Relaxed structures: MgGeP2

In MgGeP2, one P atom in 16 was replaced by Se or Sb. All runs used one cell of 32 atoms, in which the atoms and the lattice relaxed.

Se substituting for P in MgGeP2 (P-4m2), 1 in 16, relaxed in r2SCAN (VASP):
{"group": "Fmm2", "cell": {"a": 15.363, "b": 15.778, "c": 11.76}, "sites": [["Ge", "8c", 0, 0.1221, 0.6247], ["Ge", "8c", 0, 0.1377, 0.129], ["Ge", "16e", 0.2495, 0.1254, 0.6233], ["Mg", "8d", 0.1243, 0, 0.3738], ["Mg", "8d", 0.128, 0, 0.8701], ["Mg", "16e", 0.1256, 0.2499, 0.8741], ["P", "4a", 0, 0, 0.5105], ["P", "8b", 0.25, 0.25, 0.01], ["P", "8c", 0, 0.2444, 0.5095], ["P", "8d", 0.2497, 0, 0.01], ["P", "16e", 0.125, 0.1254, 0.7417], ["P", "16e", 0.1256, 0.1254, 0.2416], ["Se", "4a", 0, 0, 0.012]]}

Se substituting for P in MgGeP2 (P-4m2), 1 in 16, relaxed in PBEsol (GPAW):
{"group": "Fmm2", "cell": {"a": 15.354, "b": 15.767, "c": 11.783}, "sites": [["Ge", "8c", 0, 0.1224, 0.6246], ["Ge", "8c", 0, 0.1371, 0.1294], ["Ge", "16e", 0.2495, 0.1254, 0.6231], ["Mg", "8d", 0.1245, 0, 0.3741], ["Mg", "8d", 0.1278, 0, 0.8698], ["Mg", "16e", 0.1257, 0.25, 0.874], ["P", "4a", 0, 0, 0.5101], ["P", "8b", 0.25, 0.25, 0.0097], ["P", "8c", 0, 0.2448, 0.509], ["P", "8d", 0.2494, 0, 0.0098], ["P", "16e", 0.125, 0.1255, 0.7419], ["P", "16e", 0.1259, 0.1252, 0.2421], ["Se", "4a", 0, 0, 0.0128]]}

Sb substituting for P in MgGeP2 (P-4m2), 1 in 16, relaxed in r2SCAN (VASP):
{"group": "Fmm2", "cell": {"a": 15.468, "b": 15.565, "c": 11.901}, "sites": [["Ge", "8c", 0, 0.1222, 0.6255], ["Ge", "8c", 0, 0.1336, 0.1307], ["Ge", "16e", 0.2499, 0.1264, 0.6246], ["Mg", "8d", 0.1231, 0, 0.3743], ["Mg", "8d", 0.1413, 0, 0.8631], ["Mg", "16e", 0.1247, 0.2493, 0.8771], ["P", "4a", 0, 0, 0.5105], ["P", "8b", 0.25, 0.25, 0.009], ["P", "8c", 0, 0.2454, 0.5126], ["P", "8d", 0.2457, 0, 0.5126], ["P", "16e", 0.1258, 0.1268, 0.7394], ["P", "16e", 0.1264, 0.1267, 0.2431], ["Sb", "4a", 0, 0, 0.997]]}

Sb substituting for P in MgGeP2 (P-4m2), 1 in 16, relaxed in PBEsol (GPAW):
{"group": "Fmm2", "cell": {"a": 15.449, "b": 15.57, "c": 11.918}, "sites": [["Ge", "8c", 0, 0.1222, 0.6258], ["Ge", "8c", 0, 0.1331, 0.1302], ["Ge", "16e", 0.2499, 0.1267, 0.6246], ["Mg", "8d", 0.1232, 0, 0.3739], ["Mg", "8d", 0.1423, 0, 0.8626], ["Mg", "16e", 0.1244, 0.2495, 0.8772], ["P", "4a", 0, 0, 0.5102], ["P", "8b", 0.25, 0.25, 0.0084], ["P", "8c", 0, 0.2454, 0.5125], ["P", "8d", 0.2454, 0, 0.5129], ["P", "16e", 0.1257, 0.1271, 0.74], ["P", "16e", 0.1264, 0.1267, 0.2433], ["Sb", "4a", 0, 0, 0.9962]]}
